Tetragonal KBiNb2O6 from first principles

This crystal was derived from NaBiTi2O6 (Cmm2) by replacing Na by K, then replacing Ti by Nb.

r2SCAN: meta-GGA DFT (our DFT code), gave the structure
HSE06: hybrid DFT (our DFT code), relaxed for itself
PBEsol: plane-wave DFT (our DFT code), relaxed for itself

Computing times, on virtual CPUs of a shared AMD EPYC server
Method | k-points | One run
r2SCAN (our DFT code) | 6×6×8 | 60 s on 1 CPU
PBEsol (our DFT code) | 6×6×8 | 43 s on 1 CPU
TPSS (VASP) | 6×6×8 | not given
HSE06 (our DFT code) | 6×6×8 | 63 s on 6 CPUs
PBEsol+DMFT (w2dynamics) | 8×6×6 | not given
One run is the wall time to compute the 10-atom cell from scratch, at fixed geometry with those k-points, plus any analysis of its bands, orbitals and charges, which differs between methods. DMFT's k-points and times are for primitive cells, which can have fewer atoms, and one run covers its bands and all the iterations of its loop.

HSE06 tends to make a metal's bands too wide and its moments too large, so a GGA is often nearer to measurement. The density of states is a broadened average over interpolated bands, and can be 20% or more from the value at the Fermi level itself.

The crystal is tetragonal (P4mm). Its primitive cell in POSCAR format:
KBiNb2O6
1.0
4.0976 -4.0976 0
4.0976 4.0976 0
0 0 4.0045
O K Nb Bi
6 1 2 1
Direct
0 0.5 0.9038
0.5 0 0.9038
0.2603 0.2603 0.3918
0.7397 0.7397 0.3918
0.7397 0.2603 0.3918
0.2603 0.7397 0.3918
0 0 0.9039
0 0.5 0.4116
0.5 0 0.4116
0.5 0.5 0.0683

At 0 K, r2SCAN finds no imaginary vibration at the zone centre.

Formation energy (eV/atom): r2SCAN gives −2.282, HSE06 gives −2.076, PBEsol gives −2.176
Volume per atom (Å³): r2SCAN gives 13.45, HSE06 gives 13.30, PBEsol gives 13.23
Bulk modulus (GPa): HSE06 gives 160, PBEsol gives 154
Density of states at E_F (states/eV per atom): r2SCAN gives 0.36, HSE06 gives 0.31, PBEsol gives 0.36
Shear modulus (GPa): PBEsol gives 56
Debye temperature from elasticity (K): PBEsol gives 411
Highest phonon at Γ (cm⁻¹): r2SCAN gives 623, HSE06 gives 612, PBEsol gives 647

It has no band gap in r2SCAN, and the states at the Fermi level are mainly Nb d. It has none in HSE06 either. The machine-learned potential MACE-MPA-0 has no result, as it relaxes the parent to another structure. Dynamical mean-field theory (PBEsol+DMFT in w2dynamics; U = 3.1 eV and J = 0.48 eV on Nb d; a static U of 8 eV on O p) describes the paramagnet at 600 K. Such results depend on U and J, and some true Mott insulators stay metals. The paramagnet is a Fermi liquid. It has a mass enhancement of 1.2 and no large unscreened d moment.